Relaxed structures: Sn2ScTaO6

Hydrostatic pressure was applied to Sn2ScTaO6. The atoms and the lattice relaxed at each pressure.

Sn2ScTaO6 (Fm-3m), unstable to distortion according to a learned potential, relaxed in LAK (VASP):
{"group": "Fm-3m", "cell": {"a": 8.192}, "sites": [["O", "24e", 0, 0, 0.2434], ["Sc", "4b", 0, 0, 0.5], ["Sn", "8c", 0.25, 0.25, 0.25], ["Ta", "4a", 0, 0, 0]]}

Sn2ScTaO6 (Fm-3m), unstable to distortion according to a learned potential, relaxed in PBE (SIESTA):
{"group": "Fm-3m", "cell": {"a": 8.164}, "sites": [["O", "24e", 0, 0, 0.2441], ["Sc", "4b", 0, 0, 0.5], ["Sn", "8c", 0.25, 0.25, 0.25], ["Ta", "4a", 0, 0, 0]]}

Sn2ScTaO6 (Fm-3m), at 5 GPa, relaxed in r2SCAN (VASP):
{"group": "Fm-3m", "cell": {"a": 8.043}, "sites": [["O", "24e", 0, 0, 0.2446], ["Sc", "4b", 0, 0, 0.5], ["Sn", "8c", 0.25, 0.25, 0.25], ["Ta", "4a", 0, 0, 0]]}

Sn2ScTaO6 (Fm-3m), at 5 GPa, relaxed in PBEsol (GPAW):
{"group": "Fm-3m", "cell": {"a": 8.0}, "sites": [["O", "24e", 0, 0, 0.2454], ["Sc", "4b", 0, 0, 0.5], ["Sn", "8c", 0.25, 0.25, 0.25], ["Ta", "4a", 0, 0, 0]]}

Sn2ScTaO6 (Fm-3m), at 5 GPa, relaxed in LAK (VASP):
{"group": "Fm-3m", "cell": {"a": 8.116}, "sites": [["O", "24e", 0, 0, 0.244], ["Sc", "4b", 0, 0, 0.5], ["Sn", "8c", 0.25, 0.25, 0.25], ["Ta", "4a", 0, 0, 0]]}

Sn2ScTaO6 (Fm-3m), at 5 GPa, relaxed in PBE (SIESTA):
{"group": "Fm-3m", "cell": {"a": 8.084}, "sites": [["O", "24e", 0, 0, 0.2448], ["Sc", "4b", 0, 0, 0.5], ["Sn", "8c", 0.25, 0.25, 0.25], ["Ta", "4a", 0, 0, 0]]}

Sn2ScTaO6 (Fm-3m), at 10 GPa, relaxed in r2SCAN (VASP):
{"group": "Fm-3m", "cell": {"a": 7.977}, "sites": [["O", "24e", 0, 0, 0.2451], ["Sc", "4b", 0, 0, 0.5], ["Sn", "8c", 0.25, 0.25, 0.25], ["Ta", "4a", 0, 0, 0]]}

Sn2ScTaO6 (Fm-3m), at 10 GPa, relaxed in PBEsol (GPAW):
{"group": "Fm-3m", "cell": {"a": 7.935}, "sites": [["O", "24e", 0, 0, 0.246], ["Sc", "4b", 0, 0, 0.5], ["Sn", "8c", 0.25, 0.25, 0.25], ["Ta", "4a", 0, 0, 0]]}

Sn2ScTaO6 (Fm-3m), at 10 GPa, relaxed in LAK (VASP):
{"group": "Fm-3m", "cell": {"a": 8.049}, "sites": [["O", "24e", 0, 0, 0.2445], ["Sc", "4b", 0, 0, 0.5], ["Sn", "8c", 0.25, 0.25, 0.25], ["Ta", "4a", 0, 0, 0]]}

Sn2ScTaO6 (Fm-3m), at 10 GPa, relaxed in PBE (SIESTA):
{"group": "Fm-3m", "cell": {"a": 8.016}, "sites": [["O", "24e", 0, 0, 0.2453], ["Sc", "4b", 0, 0, 0.5], ["Sn", "8c", 0.25, 0.25, 0.25], ["Ta", "4a", 0, 0, 0]]}

Sn2ScTaO6 (Fm-3m), at 20 GPa, relaxed in r2SCAN (VASP):
{"group": "Fm-3m", "cell": {"a": 7.865}, "sites": [["O", "24e", 0, 0, 0.246], ["Sc", "4b", 0, 0, 0.5], ["Sn", "8c", 0.25, 0.25, 0.25], ["Ta", "4a", 0, 0, 0]]}

Sn2ScTaO6 (Fm-3m), at 20 GPa, relaxed in PBEsol (GPAW):
{"group": "Fm-3m", "cell": {"a": 7.824}, "sites": [["O", "24e", 0, 0, 0.2468], ["Sc", "4b", 0, 0, 0.5], ["Sn", "8c", 0.25, 0.25, 0.25], ["Ta", "4a", 0, 0, 0]]}

Sn2ScTaO6 (Fm-3m), at 20 GPa, relaxed in LAK (VASP):
{"group": "Fm-3m", "cell": {"a": 7.933}, "sites": [["O", "24e", 0, 0, 0.2454], ["Sc", "4b", 0, 0, 0.5], ["Sn", "8c", 0.25, 0.25, 0.25], ["Ta", "4a", 0, 0, 0]]}

Sn2ScTaO6 (Fm-3m), at 20 GPa, relaxed in PBE (SIESTA):
{"group": "Fm-3m", "cell": {"a": 7.897}, "sites": [["O", "24e", 0, 0, 0.2462], ["Sc", "4b", 0, 0, 0.5], ["Sn", "8c", 0.25, 0.25, 0.25], ["Ta", "4a", 0, 0, 0]]}
